Relaxed structures: Pb3SeTe2

In Pb3SeTe2, every Pb atom was replaced by Zn, Cd or Sn. Each began in the structure of Pb3SeTe2, and the atoms and the lattice relaxed within its symmetry.

Pb3SeTe2 (C2/c), relaxed in r2SCAN (VASP):
{"group": "C2/c", "cell": {"a": 7.856, "b": 13.637, "c": 7.858, "beta": 109.5}, "sites": [["Pb", "4d", 0.25, 0.25, 0.5], ["Pb", "8f", 0.2338, 0.0786, 0.9998], ["Se", "4e", 0, 0.0874, 0.25], ["Te", "4e", 0, 0.256, 0.75], ["Te", "4e", 0, 0.4178, 0.25]]}

Zn3SeTe2 (C2/c), unstable to distortion according to a learned potential, relaxed in PBEsol (VASP):
{"group": "C2/c", "cell": {"a": 6.797, "b": 11.954, "c": 6.746, "beta": 109.76}, "sites": [["Se", "4e", 0, 0.0918, 0.75], ["Te", "4e", 0, 0.2367, 0.25], ["Te", "4e", 0, 0.4237, 0.75], ["Zn", "4c", 0.25, 0.25, 0], ["Zn", "8f", 0.2176, 0.0688, 0.4929]]}

Cd3SeTe2 (C2/c), unstable to distortion according to a learned potential, relaxed in r2SCAN (VASP):
{"group": "C2/c", "cell": {"a": 7.315, "b": 12.809, "c": 7.292, "beta": 109.87}, "sites": [["Cd", "4c", 0.25, 0.25, 0], ["Cd", "8f", 0.2253, 0.0718, 0.4967], ["Se", "4e", 0, 0.0959, 0.75], ["Te", "4e", 0, 0.2344, 0.25], ["Te", "4e", 0, 0.4258, 0.75]]}

Cd3SeTe2 (C2/c), unstable to distortion according to a learned potential, relaxed in PBEsol (VASP):
{"group": "C2/c", "cell": {"a": 7.23, "b": 12.525, "c": 7.184, "beta": 109.56}, "sites": [["Cd", "4c", 0.25, 0.25, 0], ["Cd", "8f", 0.2266, 0.0759, 0.4964], ["Se", "4e", 0, 0.0858, 0.75], ["Te", "4e", 0, 0.2481, 0.25], ["Te", "4e", 0, 0.4183, 0.75]]}

Sn3SeTe2 (C2/c), relaxed in r2SCAN (VASP):
{"group": "C2/c", "cell": {"a": 7.633, "b": 13.339, "c": 7.667, "beta": 109.63}, "sites": [["Se", "4e", 0, 0.0898, 0.25], ["Sn", "4d", 0.25, 0.25, 0.5], ["Sn", "8f", 0.2352, 0.0791, 0.0038], ["Te", "4e", 0, 0.2573, 0.75], ["Te", "4e", 0, 0.418, 0.25]]}

Sn3SeTe2 (C2/c), relaxed in PBEsol (VASP):
{"group": "C2/c", "cell": {"a": 7.537, "b": 13.158, "c": 7.574, "beta": 109.64}, "sites": [["Se", "4e", 0, 0.0893, 0.25], ["Sn", "4d", 0.25, 0.25, 0.5], ["Sn", "8f", 0.2327, 0.0786, 0.9989], ["Te", "4e", 0, 0.2575, 0.75], ["Te", "4e", 0, 0.418, 0.25]]}

Sn3SeTe2 (C2/c), held on the lattice of Pb3SeTe2, relaxed in r2SCAN (VASP):
{"group": "C2/c", "cell": {"a": 7.856, "b": 13.639, "c": 7.861, "beta": 109.49}, "sites": [["Se", "4e", 0, 0.0953, 0.25], ["Sn", "4d", 0.25, 0.25, 0.5], ["Sn", "8f", 0.2409, 0.0803, 0.0234], ["Te", "4e", 0, 0.2591, 0.75], ["Te", "4e", 0, 0.4185, 0.25]]}

Sn3SeTe2 (C2/c), held on the lattice of Pb3SeTe2, relaxed in PBEsol (VASP):
{"group": "C2/c", "cell": {"a": 7.75, "b": 13.444, "c": 7.758, "beta": 109.48}, "sites": [["Se", "4e", 0, 0.0886, 0.25], ["Sn", "4d", 0.25, 0.25, 0.5], ["Sn", "8f", 0.2353, 0.079, 0.0044], ["Te", "4e", 0, 0.2565, 0.75], ["Te", "4e", 0, 0.4177, 0.25]]}
